Relaxed structures: Sr3Pt4Ge2

In Sr3Pt4Ge2, one Sr atom in 9 (12-fold site) was replaced by K, Ba or La. All runs used one cell of 27 atoms, in which the atoms and the lattice relaxed.

Sr3Pt4Ge2 (C2/m), relaxed in PBEsol:
{"group": "C2/m", "cell": {"a": 11.406, "b": 4.239, "c": 9.167, "beta": 112.46}, "sites": [["Ge", "4i", 0.161, 0.5, 0.2962], ["Pt", "4i", 0.1618, 0, 0.4287], ["Pt", "4i", 0.2225, 0.5, 0.0684], ["Sr", "2a", 0, 0, 0], ["Sr", "4i", 0.1147, 0.5, 0.6927]]}

Sr3Pt4Ge2 (C2/m), relaxed in HSE06:
{"group": "C2/m", "cell": {"a": 11.531, "b": 4.35, "c": 9.077, "beta": 111.79}, "sites": [["Ge", "4i", 0.1586, 0.5, 0.3016], ["Pt", "4i", 0.1651, 0, 0.4281], ["Pt", "4i", 0.2215, 0.5, 0.0707], ["Sr", "2a", 0, 0, 0], ["Sr", "4i", 0.1187, 0.5, 0.6939]]}

Sr3Pt4Ge2 (C2/m), relaxed in HSE03:
{"group": "C2/m", "cell": {"a": 11.541, "b": 4.345, "c": 9.102, "beta": 111.85}, "sites": [["Ge", "4i", 0.159, 0.5, 0.3011], ["Pt", "4i", 0.1648, 0, 0.4281], ["Pt", "4i", 0.2216, 0.5, 0.0707], ["Sr", "2a", 0, 0, 0], ["Sr", "4i", 0.1185, 0.5, 0.694]]}

K substituting for Sr (12-fold site) in Sr3Pt4Ge2 (C2/m), 1 in 9, relaxed in r2SCAN:
{"group": "C2/m", "cell": {"a": 11.595, "b": 12.87, "c": 9.108, "beta": 110.97}, "sites": [["Ge", "4i", 0.1578, 0.5, 0.2971], ["Ge", "8j", 0.1627, 0.1653, 0.3013], ["K", "2a", 0, 0, 0], ["Pt", "4i", 0.1663, 0, 0.4357], ["Pt", "4i", 0.2163, 0.5, 0.0649], ["Pt", "8j", 0.1632, 0.3327, 0.4279], ["Pt", "8j", 0.2286, 0.1674, 0.0747], ["Sr", "4g", 0, 0.3315, 0], ["Sr", "4i", 0.1151, 0.5, 0.6902], ["Sr", "8j", 0.1159, 0.1645, 0.6959]]}

K substituting for Sr (12-fold site) in Sr3Pt4Ge2 (C2/m), 1 in 9, relaxed in PBEsol:
{"group": "C2/m", "cell": {"a": 11.479, "b": 12.665, "c": 9.136, "beta": 111.26}, "sites": [["Ge", "4i", 0.1582, 0.5, 0.2942], ["Ge", "8j", 0.1634, 0.1652, 0.2985], ["K", "2a", 0, 0, 0], ["Pt", "4i", 0.165, 0, 0.4367], ["Pt", "4i", 0.2165, 0.5, 0.0637], ["Pt", "8j", 0.1616, 0.3327, 0.429], ["Pt", "8j", 0.2289, 0.1671, 0.0735], ["Sr", "4g", 0, 0.3311, 0], ["Sr", "4i", 0.1135, 0.5, 0.6899], ["Sr", "8j", 0.1146, 0.1647, 0.6956]]}

K substituting for Sr (12-fold site) in Sr3Pt4Ge2 (C2/m), 1 in 9, relaxed in HSE06:
{"group": "C2/m", "cell": {"a": 11.608, "b": 13.08, "c": 9.0, "beta": 110.39}, "sites": [["Ge", "4i", 0.1558, 0.5, 0.3007], ["Ge", "8j", 0.1608, 0.1652, 0.3051], ["K", "2a", 0, 0, 0], ["Pt", "4i", 0.1685, 0, 0.4361], ["Pt", "4i", 0.2151, 0.5, 0.0659], ["Pt", "8j", 0.1658, 0.3327, 0.4278], ["Pt", "8j", 0.2284, 0.1679, 0.0765], ["Sr", "4g", 0, 0.332, 0], ["Sr", "4i", 0.1185, 0.5, 0.6908], ["Sr", "8j", 0.119, 0.1644, 0.6967]]}

K substituting for Sr (12-fold site) in Sr3Pt4Ge2 (C2/m), 1 in 9, relaxed in HSE03:
{"group": "C2/m", "cell": {"a": 11.62, "b": 13.045, "c": 9.036, "beta": 110.49}, "sites": [["Ge", "4i", 0.1561, 0.5, 0.2999], ["Ge", "8j", 0.1612, 0.1653, 0.3044], ["K", "2a", 0, 0, 0], ["Pt", "4i", 0.1683, 0, 0.4362], ["Pt", "4i", 0.2152, 0.5, 0.066], ["Pt", "8j", 0.1654, 0.3327, 0.428], ["Pt", "8j", 0.2285, 0.1678, 0.0765], ["Sr", "4g", 0, 0.3319, 0], ["Sr", "4i", 0.1181, 0.5, 0.691], ["Sr", "8j", 0.1186, 0.1643, 0.697]]}

Ba substituting for Sr (12-fold site) in Sr3Pt4Ge2 (C2/m), 1 in 9, relaxed in r2SCAN:
{"group": "C2/m", "cell": {"a": 11.555, "b": 12.989, "c": 9.131, "beta": 111.42}, "sites": [["Ba", "2a", 0, 0, 0], ["Ge", "4i", 0.159, 0.5, 0.2983], ["Ge", "8j", 0.1616, 0.1668, 0.3035], ["Pt", "4i", 0.1663, 0, 0.4322], ["Pt", "4i", 0.2194, 0.5, 0.0669], ["Pt", "8j", 0.163, 0.3337, 0.428], ["Pt", "8j", 0.2253, 0.1675, 0.0728], ["Sr", "4g", 0, 0.3333, 0], ["Sr", "4i", 0.1157, 0.5, 0.6914], ["Sr", "8j", 0.1177, 0.1667, 0.693]]}

Ba substituting for Sr (12-fold site) in Sr3Pt4Ge2 (C2/m), 1 in 9, relaxed in PBEsol:
{"group": "C2/m", "cell": {"a": 11.421, "b": 12.803, "c": 9.142, "beta": 111.68}, "sites": [["Ba", "2a", 0, 0, 0], ["Ge", "4i", 0.1595, 0.5, 0.2958], ["Ge", "8j", 0.162, 0.1668, 0.3006], ["Pt", "4i", 0.1644, 0, 0.4326], ["Pt", "4i", 0.2198, 0.5, 0.0658], ["Pt", "8j", 0.1616, 0.3337, 0.4289], ["Pt", "8j", 0.2254, 0.1673, 0.0716], ["Sr", "4g", 0, 0.3332, 0], ["Sr", "4i", 0.1145, 0.5, 0.691], ["Sr", "8j", 0.1164, 0.1666, 0.6927]]}

Ba substituting for Sr (12-fold site) in Sr3Pt4Ge2 (C2/m), 1 in 9, relaxed in HSE06:
{"group": "C2/m", "cell": {"a": 11.568, "b": 13.099, "c": 9.087, "beta": 111.18}, "sites": [["Ba", "2a", 0, 0, 0], ["Ge", "4i", 0.1579, 0.5, 0.3008], ["Ge", "8j", 0.1601, 0.1666, 0.3056], ["Pt", "4i", 0.1679, 0, 0.4322], ["Pt", "4i", 0.2188, 0.5, 0.0683], ["Pt", "8j", 0.1651, 0.3336, 0.4281], ["Pt", "8j", 0.2245, 0.1675, 0.0742], ["Sr", "4g", 0, 0.3334, 0], ["Sr", "4i", 0.1181, 0.5, 0.6925], ["Sr", "8j", 0.1199, 0.1668, 0.6941]]}

Ba substituting for Sr (12-fold site) in Sr3Pt4Ge2 (C2/m), 1 in 9, relaxed in HSE03:
{"group": "C2/m", "cell": {"a": 11.572, "b": 13.084, "c": 9.114, "beta": 111.24}, "sites": [["Ba", "2a", 0, 0, 0], ["Ge", "4i", 0.1586, 0.5, 0.3005], ["Ge", "8j", 0.1609, 0.1666, 0.3054], ["Pt", "4i", 0.1674, 0, 0.4322], ["Pt", "4i", 0.2189, 0.5, 0.0685], ["Pt", "8j", 0.1644, 0.3336, 0.428], ["Pt", "8j", 0.2244, 0.1675, 0.0742], ["Sr", "4g", 0, 0.3334, 0], ["Sr", "4i", 0.1177, 0.5, 0.6929], ["Sr", "8j", 0.1195, 0.1668, 0.6943]]}

La substituting for Sr (12-fold site) in Sr3Pt4Ge2 (C2/m), 1 in 9, relaxed in r2SCAN:
{"group": "C2/m", "cell": {"a": 11.455, "b": 12.927, "c": 9.196, "beta": 113.02}, "sites": [["Ge", "4i", 0.1628, 0.5, 0.3003], ["Ge", "8j", 0.1578, 0.1676, 0.2982], ["La", "2a", 0, 0, 0], ["Pt", "4i", 0.1611, 0, 0.4225], ["Pt", "4i", 0.2265, 0.5, 0.0733], ["Pt", "8j", 0.163, 0.334, 0.4275], ["Pt", "8j", 0.2154, 0.1649, 0.0654], ["Sr", "4g", 0, 0.3348, 0], ["Sr", "4i", 0.1164, 0.5, 0.6946], ["Sr", "8j", 0.1167, 0.169, 0.6915]]}

La substituting for Sr (12-fold site) in Sr3Pt4Ge2 (C2/m), 1 in 9, relaxed in PBEsol:
{"group": "C2/m", "cell": {"a": 11.314, "b": 12.79, "c": 9.177, "beta": 113.17}, "sites": [["Ge", "4i", 0.1629, 0.5, 0.2984], ["Ge", "8j", 0.1572, 0.1677, 0.2956], ["La", "2a", 0, 0, 0], ["Pt", "4i", 0.1594, 0, 0.423], ["Pt", "4i", 0.2272, 0.5, 0.0724], ["Pt", "8j", 0.1617, 0.334, 0.4285], ["Pt", "8j", 0.2156, 0.1653, 0.0642], ["Sr", "4g", 0, 0.3351, 0], ["Sr", "4i", 0.1159, 0.5, 0.6942], ["Sr", "8j", 0.1161, 0.169, 0.6908]]}

La substituting for Sr (12-fold site) in Sr3Pt4Ge2 (C2/m), 1 in 9, relaxed in HSE06:
{"group": "C2/m", "cell": {"a": 11.465, "b": 12.999, "c": 9.187, "beta": 113.07}, "sites": [["Ge", "4i", 0.162, 0.5, 0.302], ["Ge", "8j", 0.1565, 0.1675, 0.2996], ["La", "2a", 0, 0, 0], ["Pt", "4i", 0.1628, 0, 0.4223], ["Pt", "4i", 0.2264, 0.5, 0.0752], ["Pt", "8j", 0.1646, 0.3339, 0.4274], ["Pt", "8j", 0.2143, 0.1645, 0.0667], ["Sr", "4g", 0, 0.3348, 0], ["Sr", "4i", 0.1183, 0.5, 0.6963], ["Sr", "8j", 0.1187, 0.1692, 0.6929]]}

La substituting for Sr (12-fold site) in Sr3Pt4Ge2 (C2/m), 1 in 9, relaxed in HSE03:
{"group": "C2/m", "cell": {"a": 11.475, "b": 12.988, "c": 9.203, "beta": 113.08}, "sites": [["Ge", "4i", 0.1621, 0.5, 0.3016], ["Ge", "8j", 0.1567, 0.1676, 0.2992], ["La", "2a", 0, 0, 0], ["Pt", "4i", 0.1626, 0, 0.4224], ["Pt", "4i", 0.2264, 0.5, 0.0752], ["Pt", "8j", 0.1643, 0.3339, 0.4275], ["Pt", "8j", 0.2143, 0.1645, 0.0667], ["Sr", "4g", 0, 0.3348, 0], ["Sr", "4i", 0.1181, 0.5, 0.6963], ["Sr", "8j", 0.1185, 0.1692, 0.693]]}
